Ni2AgCu3Al2 (R3m)

The starting structure is that of Cu3Al (Fm-3m), with 1/3 of the Cu replaced by Ni and 1/6 of the Cu replaced by Ag in one ordered arrangement.

Method
VASP relaxed the cell in r2SCAN, with PBE PAW potentials (Al, Ni, Cu, Ag), a 500 eV cutoff, Gaussian smearing of 0.1 eV. A copy was also relaxed with the machine-learned potential SevenNet-l3i5.

Computing times, on virtual CPUs of a shared AMD EPYC server
Method | k-points | One run
r2SCAN (VASP) | 11×11×11 | not given
r2SCAN (GPAW) | 11×11×11 | 17 min on 8 CPUs
LAK (VASP) | 11×11×11 | not given
SevenNet-l3i5 | n/a | under 1 s on 1 CPU
PBEsol+DMFT (w2dynamics) | 10×10×10 | not given
One run is the wall time to compute the 8-atom cell from scratch, at fixed geometry with those k-points, plus any analysis of its bands, orbitals and charges, which differs between methods. DMFT's k-points and times are for primitive cells, which can have fewer atoms, and one run covers its bands and all the iterations of its loop.

The properties listed below are for a state with no moment on Ni. The density of states is a broadened average over interpolated bands, and can be 20% or more from the value at the Fermi level itself.

Structure
The crystal is trigonal (R3m). Its primitive cell in fractional coordinates:
a, b, c = 4.113, 4.113, 7.196 Å; α, β, γ = 90°, 106.61°, 120°
Al 0.012 0.006 0.018
Al 0.9929 0.4965 0.4894
Ni 0.7476 0.8738 0.6215
Ni 0.2516 0.1258 0.3774
Cu 0.4889 0.2444 0.7333
Cu 0.5067 0.7533 0.26
Cu 0.7525 0.3762 0.1287
Ag 0.2477 0.6239 0.8716

Stability
At 0 K, SevenNet-l3i5 finds almost no stiffness against one strain.

Properties
Property | Method and value
Formation energy (eV/atom) | r2SCAN gives −0.187, SevenNet-l3i5 gives −0.220
Volume per atom (Å³) | r2SCAN gives 12.44, SevenNet-l3i5 gives 12.79
Density of states at E_F (states/eV per atom) | r2SCAN gives 0.38

It has no band gap in r2SCAN. Dynamical mean-field theory (PBEsol+DMFT in w2dynamics; U = 8.5 eV and J = 0.93 eV on Ni d) describes the paramagnet at 600 K. Such results depend on U and J. The paramagnet is a Fermi liquid. It has a mass enhancement of 1.2 and no large unscreened d moment.